Relaxed structures: MnCr2GeSe6

In MnCr2GeSe6, every Ge atom was replaced by Si, Sn or Pb. Each began in the structure of MnCr2GeSe6, and the atoms and the lattice relaxed within its symmetry.

MnCr2GeSe6 (R3), spin-polarized, relaxed in PBEsol:
{"group": "R3", "cell": {"a": 6.38, "c": 16.939}, "sites": [["Cr", "3a", 0, 0, 0.1943], ["Cr", "3a", 0, 0, 0.6899], ["Ge", "3a", 0, 0, 0.4936], ["Mn", "3a", 0, 0, 0.0002], ["Se", "9b", 0.0178, 0.6692, 0.265], ["Se", "9b", 0.0454, 0.3566, 0.7617]]}

MnCr2SiSe6 (R3), spin-polarized, relaxed in PBEsol:
{"group": "R3", "cell": {"a": 6.308, "c": 16.786}, "sites": [["Cr", "3a", 0, 0, 0.1923], ["Cr", "3a", 0, 0, 0.6922], ["Mn", "3a", 0, 0, 0.9997], ["Se", "9b", 0.0243, 0.6681, 0.2621], ["Se", "9b", 0.0262, 0.3569, 0.7631], ["Si", "3a", 0, 0, 0.4986]]}

MnCr2SnSe6 (R3), spin-polarized, relaxed in PBEsol:
{"group": "R3", "cell": {"a": 6.489, "c": 17.143}, "sites": [["Cr", "3a", 0, 0, 0.3117], ["Cr", "3a", 0, 0, 0.8038], ["Mn", "3a", 0, 0, 0.0003], ["Se", "9b", 0.0064, 0.6822, 0.3992], ["Se", "9b", 0.023, 0.3988, 0.5724], ["Sn", "3a", 0, 0, 0.5111]]}

MnCr2PbSe6 (R3), spin-polarized, relaxed in PBEsol:
{"group": "R3", "cell": {"a": 6.549, "c": 17.24}, "sites": [["Cr", "3a", 0, 0, 0.3137], ["Cr", "3a", 0, 0, 0.8017], ["Mn", "3a", 0, 0, 0.9989], ["Pb", "3a", 0, 0, 0.5177], ["Se", "9b", 0.0046, 0.6593, 0.064], ["Se", "9b", 0.0209, 0.4168, 0.5725]]}

MnCr2SnSe6 (R3), held on the lattice of MnCr2GeSe6, spin-polarized, relaxed in r2SCAN:
{"group": "R3", "cell": {"a": 6.476, "c": 17.323}, "sites": [["Cr", "3a", 0, 0, 0.1929], ["Cr", "3a", 0, 0, 0.6913], ["Mn", "3a", 0, 0, 0.9913], ["Se", "9b", 0.032, 0.6859, 0.2662], ["Se", "9b", 0.0439, 0.3548, 0.7632], ["Sn", "3a", 0, 0, 0.4946]]}

MnCr2SnSe6 (R3), held on the lattice of MnCr2GeSe6, spin-polarized, relaxed in PBEsol:
{"group": "R3", "cell": {"a": 6.38, "c": 16.939}, "sites": [["Cr", "3a", 0, 0, 0.3128], ["Cr", "3a", 0, 0, 0.8042], ["Mn", "3a", 0, 0, 0.9995], ["Se", "9b", 0.0053, 0.6793, 0.3993], ["Se", "9b", 0.0205, 0.3975, 0.5719], ["Sn", "3a", 0, 0, 0.5114]]}
